Computed properties of ScY2P (R-3m)

This crystal was derived from CaY2P (R-3m) by replacing Ca by Sc.

Structure relaxed by r2SCAN in our DFT code. Relaxed separately: PBEsol (our DFT code).

Computing times, on virtual CPUs of a shared AMD EPYC server
Method | k-points | One run
r2SCAN (our DFT code) | 11×11×11 | 46 s on 1 CPU
PBEsol (our DFT code) | 11×11×11 | 34 s on 1 CPU
TPSS (VASP) | 11×11×11 | not given
HSE06 (our DFT code) | 9×9×9 | 36 s on 8 CPUs
HISS+SOC (our DFT code) | 9×9×9 | 2.2 min on 16 CPUs
One run is the wall time to compute the 4-atom cell from scratch, at fixed geometry with those k-points, plus any analysis of its bands, orbitals and charges, which differs between methods.

The formation energy's elemental references include orthorhombic P. The plasma energy is the unscreened one, from the bands' slopes on the Fermi surface, which was sampled on a fine grid of its own, and not on the k-mesh. It is not the plasmon's energy, which is shifted by transitions between bands. Among metals that have been measured, Drude fits to optical data mostly come within 10% of such values for simple and noble metals. They are up to about 40% lower for transition metals and their compounds, and lower still for strongly correlated ones. The mean over directions is a root mean square. The resistivity is only the part that phonons cause in a perfect, ordered crystal, by the Boltzmann equation with harmonic phonons and no thermal expansion. In tests, half of 74 compounds measured 1.1 to 2 times r2SCAN's value, or 1.2 to 2.1 times PBEsol's, in part from their defects. A quarter measured more, carbides often several times as much, and a few about a third less than was computed. With a mean free path under about 3 nm a real metal's resistivity begins to saturate. That is left out, and may be why PBEsol puts titanium's and vanadium's about 25% high. Vanadium's is 60% high in r2SCAN, which makes its coupling too strong. The mean over directions is the inverse of the mean conductivity, and is near a polycrystal's value.

Property | Method and value
Formation energy (eV/atom) | r2SCAN gives −0.741, PBEsol gives −0.649
Volume per atom (Å³) | r2SCAN gives 27.91, PBEsol gives 26.51
Resistivity from phonons at 300 K (mean over directions), in μΩ cm | r2SCAN gives 80.8, PBEsol gives 82.1
Drude plasma energy (mean over directions), in eV | r2SCAN gives 2.72, PBEsol gives 2.63

It has no band gap in r2SCAN, and the states at the Fermi level are mainly Sc d and Y d. It has none in HSE06 or HISS+SOC either. RPA@r2SCAN in the program VASP has no result, as it didn't converge within the allowed steps.

At 0 K, r2SCAN finds no imaginary vibration in a supercell of 256 atoms, though the machine-learned potential MACE-MPA-0 finds it unstable, with imaginary vibration in a supercell of 64 atoms (down to 51i cm⁻¹).

The crystal is trigonal (R-3m). Its primitive cell in POSCAR format:
ScY2P
1.0
1.8894 3.2725 0
-1.8894 3.2725 0
0 -2.1817 9.0271
P Sc Y
1 1 2
Direct
0.5 0.5 0.5
0 0 0
0.2277 0.2277 0.6832
0.7723 0.7723 0.3168